Relaxed structures: SrGa2Te4

One point defect at a time was put into SrGa2Te4: Sr vacancy; Te vacancy (site 1 of 2). The perfect cell has 28 atoms. Its lattice was held, and the atoms relaxed.

A neutral Sr vacancy in SrGa2Te4 (Cccm), 28-atom cell, relaxed in r2SCAN (VASP):
{"group": "I222", "cell": {"a": 6.772, "b": 11.786, "c": 23.695}, "sites": [["Ga", "8k", 0.0006, 0.2425, 0.6255], ["Ga", "8k", 0.0015, 0.2439, 0.8768], ["Sr", "2b", 0, 0.5, 0.5], ["Sr", "4j", 0, 0.5, 0.2492], ["Te", "8k", 0.2368, 0.4207, 0.1245], ["Te", "8k", 0.2399, 0.4225, 0.6255], ["Te", "8k", 0.2443, 0.2483, 0.4604], ["Te", "8k", 0.2472, 0.2485, 0.7892]]}

A neutral Sr vacancy in SrGa2Te4 (Cccm), 28-atom cell, relaxed in PBEsol (GPAW):
{"group": "I222", "cell": {"a": 6.663, "b": 11.524, "c": 23.198}, "sites": [["Ga", "8k", 0.001, 0.2419, 0.6249], ["Ga", "8k", 0.0021, 0.2451, 0.8775], ["Sr", "2b", 0, 0.5, 0.5], ["Sr", "4j", 0, 0.5, 0.2483], ["Te", "8k", 0.2363, 0.4284, 0.1221], ["Te", "8k", 0.2411, 0.4282, 0.6256], ["Te", "8k", 0.2437, 0.2456, 0.4644], ["Te", "8k", 0.2474, 0.2486, 0.7866]]}

A neutral Te vacancy (site 1 of 2) in SrGa2Te4 (Cccm), 28-atom cell, relaxed in r2SCAN (VASP):
27
Lattice="6.7721 0 0 0 -11.786 0 -3.386 5.893 -11.8475" pbc="T T T"
Ga 3.391 -3.064 -11.828
Ga 0.026 -2.874 -11.835
Te -1.767 -0.948 -11.826
Te 1.794 0.9 -11.793
Te 1.71 -2.995 -9.796
Te -1.671 2.926 -9.822
Sr -0.084 -5.876 -8.992
Sr 3.4 -0.057 -8.841
Te -1.691 -2.958 -7.974
Te 1.786 3.071 -7.959
Ga 3.462 -8.626 -5.924
Te -1.455 -6.741 -5.924
Ga 3.078 -3.787 -5.924
Ga -0.432 -2.089 -5.924
Te 1.867 -0.997 -5.924
Te 5.056 0.994 -5.924
Ga 0.12 2.887 -5.924
Te 1.786 -8.715 -3.888
Te 5.081 -2.958 -3.873
Sr 3.4 -0.057 -3.006
Sr -0.084 -5.876 -2.855
Te 1.71 -2.995 -2.052
Te 5.101 -8.86 -2.026
Te 1.794 -10.886 -0.055
Ga 3.391 -3.064 -0.019
Ga 0.026 -2.874 -0.013
Te 5.005 -0.948 -0.022

A neutral Te vacancy (site 1 of 2) in SrGa2Te4 (Cccm), 28-atom cell, relaxed in PBEsol (GPAW):
27
Lattice="6.6635 0 0 0 -11.5238 0 -3.3317 5.7619 -11.599" pbc="T T T"
Ga 3.342 -2.984 -11.561
Ga 0.03 -2.818 -11.58
Te -1.721 -0.856 -11.595
Te 1.76 0.813 -11.57
Te -1.634 2.856 -9.559
Te 1.679 -2.909 -9.513
Sr -0.053 -5.741 -8.769
Sr 3.353 -0.046 -8.681
Te -1.686 -2.907 -7.858
Te 1.751 2.974 -7.864
Ga 3.382 -8.454 -5.799
Te -1.456 -6.558 -5.799
Ga 3.011 -3.718 -5.799
Ga -0.484 -1.93 -5.799
Te 1.886 -0.95 -5.799
Te 4.978 0.877 -5.799
Ga 0.117 2.796 -5.799
Te 1.751 -8.549 -3.735
Te 4.977 -2.907 -3.741
Sr 3.353 -0.046 -2.918
Sr -0.053 -5.741 -2.83
Te 1.679 -2.909 -2.086
Te 5.03 -8.667 -2.04
Te 1.76 -10.711 -0.029
Ga 3.342 -2.984 -0.038
Ga 0.03 -2.818 -0.019
Te 4.943 -0.856 -0.004
